Relaxed structures: In5AlN6

A uniaxial stress strained In5AlN6 along [100]. Positive strain is tensile. Indices refer to the conventional cell of the ordered crystal (Cm). On the hexagonal axes of the simpler crystal in which Al and In aren't told apart, [100] is of the type <10-12>. The atoms and the rest of the lattice relaxed, so that the only stress is the imposed one.

In5AlN6 (Cm), relaxed in LDA (SIESTA):
{"group": "Cm", "cell": {"a": 12.696, "b": 3.445, "c": 8.182, "beta": 104.86}, "sites": [["Al", "2a", 0.4473, 0.5, 0.3903], ["In", "2a", 0.0521, 0.5, 0.1204], ["In", "2a", 0.1069, 0.5, 0.715], ["In", "2a", 0.2258, 0, 0.4394], ["In", "2a", 0.2808, 0, 0.0617], ["In", "2a", 0.3897, 0.5, 0.7712], ["N", "2a", 0.0084, 0, 0.6262], ["N", "2a", 0.0615, 0, 0.2779], ["N", "2a", 0.1786, 0.5, 0.9871], ["N", "2a", 0.2365, 0.5, 0.5933], ["N", "2a", 0.3679, 0, 0.3306], ["N", "2a", 0.4044, 0, 0.9268]]}

In5AlN6 (Cm), +0.75% uniaxial strain along [100], relaxed in PBEsol (VASP):
{"group": "Cm", "cell": {"a": 12.838, "b": 3.449, "c": 8.193, "beta": 104.91}, "sites": [["Al", "2a", 0.4475, 0.5, 0.3902], ["In", "2a", 0.0521, 0.5, 0.1191], ["In", "2a", 0.1075, 0.5, 0.7152], ["In", "2a", 0.2255, 0, 0.439], ["In", "2a", 0.2809, 0, 0.061], ["In", "2a", 0.3896, 0.5, 0.7706], ["N", "2a", 0.0085, 0, 0.6273], ["N", "2a", 0.0617, 0, 0.2781], ["N", "2a", 0.1786, 0.5, 0.9875], ["N", "2a", 0.2365, 0.5, 0.5941], ["N", "2a", 0.3672, 0, 0.3305], ["N", "2a", 0.4043, 0, 0.9274]]}

In5AlN6 (Cm), +0.75% uniaxial strain along [100], relaxed in LDA (SIESTA):
{"group": "Cm", "cell": {"a": 12.79, "b": 3.438, "c": 8.161, "beta": 104.9}, "sites": [["Al", "2a", 0.4474, 0.5, 0.3902], ["In", "2a", 0.0519, 0.5, 0.1198], ["In", "2a", 0.1072, 0.5, 0.7147], ["In", "2a", 0.2257, 0, 0.4385], ["In", "2a", 0.281, 0, 0.0614], ["In", "2a", 0.3897, 0.5, 0.7704], ["N", "2a", 0.0085, 0, 0.6268], ["N", "2a", 0.0615, 0, 0.2786], ["N", "2a", 0.1785, 0.5, 0.9877], ["N", "2a", 0.2366, 0.5, 0.5938], ["N", "2a", 0.3678, 0, 0.3309], ["N", "2a", 0.4043, 0, 0.9272]]}

In5AlN6 (Cm), +1.5% uniaxial strain along [100], relaxed in PBEsol (VASP):
{"group": "Cm", "cell": {"a": 12.934, "b": 3.443, "c": 8.172, "beta": 104.96}, "sites": [["Al", "2a", 0.4476, 0.5, 0.3902], ["In", "2a", 0.0519, 0.5, 0.1185], ["In", "2a", 0.1077, 0.5, 0.7149], ["In", "2a", 0.2254, 0, 0.4382], ["In", "2a", 0.281, 0, 0.0606], ["In", "2a", 0.3896, 0.5, 0.7698], ["N", "2a", 0.0086, 0, 0.6278], ["N", "2a", 0.0616, 0, 0.2787], ["N", "2a", 0.1786, 0.5, 0.9881], ["N", "2a", 0.2366, 0.5, 0.5945], ["N", "2a", 0.3672, 0, 0.3309], ["N", "2a", 0.4042, 0, 0.9278]]}

In5AlN6 (Cm), +1.5% uniaxial strain along [100], relaxed in LDA (SIESTA):
{"group": "Cm", "cell": {"a": 12.885, "b": 3.432, "c": 8.139, "beta": 104.95}, "sites": [["Al", "2a", 0.4475, 0.5, 0.3902], ["In", "2a", 0.0518, 0.5, 0.1192], ["In", "2a", 0.1074, 0.5, 0.7144], ["In", "2a", 0.2255, 0, 0.4377], ["In", "2a", 0.2811, 0, 0.061], ["In", "2a", 0.3897, 0.5, 0.7696], ["N", "2a", 0.0086, 0, 0.6273], ["N", "2a", 0.0614, 0, 0.2792], ["N", "2a", 0.1785, 0.5, 0.9883], ["N", "2a", 0.2366, 0.5, 0.5942], ["N", "2a", 0.3677, 0, 0.3313], ["N", "2a", 0.4042, 0, 0.9276]]}

In5AlN6 (Cm), +2.25% uniaxial strain along [100], relaxed in PBEsol (VASP):
{"group": "Cm", "cell": {"a": 13.03, "b": 3.437, "c": 8.15, "beta": 105.01}, "sites": [["Al", "2a", 0.4477, 0.5, 0.3902], ["In", "2a", 0.0518, 0.5, 0.1179], ["In", "2a", 0.1079, 0.5, 0.7146], ["In", "2a", 0.2253, 0, 0.4374], ["In", "2a", 0.2811, 0, 0.0602], ["In", "2a", 0.3896, 0.5, 0.7691], ["N", "2a", 0.0087, 0, 0.6284], ["N", "2a", 0.0616, 0, 0.2792], ["N", "2a", 0.1786, 0.5, 0.9887], ["N", "2a", 0.2366, 0.5, 0.5949], ["N", "2a", 0.3671, 0, 0.3312], ["N", "2a", 0.4041, 0, 0.9281]]}

In5AlN6 (Cm), +2.25% uniaxial strain along [100], relaxed in LDA (SIESTA):
{"group": "Cm", "cell": {"a": 12.98, "b": 3.426, "c": 8.116, "beta": 105.01}, "sites": [["Al", "2a", 0.4475, 0.5, 0.3901], ["In", "2a", 0.0517, 0.5, 0.1187], ["In", "2a", 0.1077, 0.5, 0.7141], ["In", "2a", 0.2254, 0, 0.4369], ["In", "2a", 0.2811, 0, 0.0606], ["In", "2a", 0.3897, 0.5, 0.7688], ["N", "2a", 0.0086, 0, 0.6279], ["N", "2a", 0.0614, 0, 0.2798], ["N", "2a", 0.1784, 0.5, 0.9888], ["N", "2a", 0.2367, 0.5, 0.5946], ["N", "2a", 0.3676, 0, 0.3316], ["N", "2a", 0.4041, 0, 0.928]]}

In5AlN6 (Cm), +2.25% uniaxial strain along [100], other dimensions held, relaxed in PBEsol (VASP):
{"group": "Cm", "cell": {"a": 13.029, "b": 3.456, "c": 8.227, "beta": 105.18}, "sites": [["Al", "2a", 0.4477, 0.5, 0.3902], ["In", "2a", 0.052, 0.5, 0.1184], ["In", "2a", 0.108, 0.5, 0.7147], ["In", "2a", 0.2254, 0, 0.4384], ["In", "2a", 0.2811, 0, 0.0604], ["In", "2a", 0.3898, 0.5, 0.7698], ["N", "2a", 0.0085, 0, 0.6279], ["N", "2a", 0.0614, 0, 0.2787], ["N", "2a", 0.1784, 0.5, 0.9881], ["N", "2a", 0.2366, 0.5, 0.5947], ["N", "2a", 0.3669, 0, 0.3308], ["N", "2a", 0.404, 0, 0.9278]]}

In5AlN6 (Cm), +2.25% uniaxial strain along [100], other dimensions held, relaxed in LDA (SIESTA):
{"group": "Cm", "cell": {"a": 12.98, "b": 3.447, "c": 8.191, "beta": 105.17}, "sites": [["Al", "2a", 0.4476, 0.5, 0.3902], ["In", "2a", 0.0519, 0.5, 0.1191], ["In", "2a", 0.1077, 0.5, 0.7141], ["In", "2a", 0.2256, 0, 0.438], ["In", "2a", 0.2811, 0, 0.0607], ["In", "2a", 0.3899, 0.5, 0.7696], ["N", "2a", 0.0085, 0, 0.6275], ["N", "2a", 0.0613, 0, 0.2792], ["N", "2a", 0.1783, 0.5, 0.9883], ["N", "2a", 0.2367, 0.5, 0.5944], ["N", "2a", 0.3674, 0, 0.3312], ["N", "2a", 0.4041, 0, 0.9277]]}
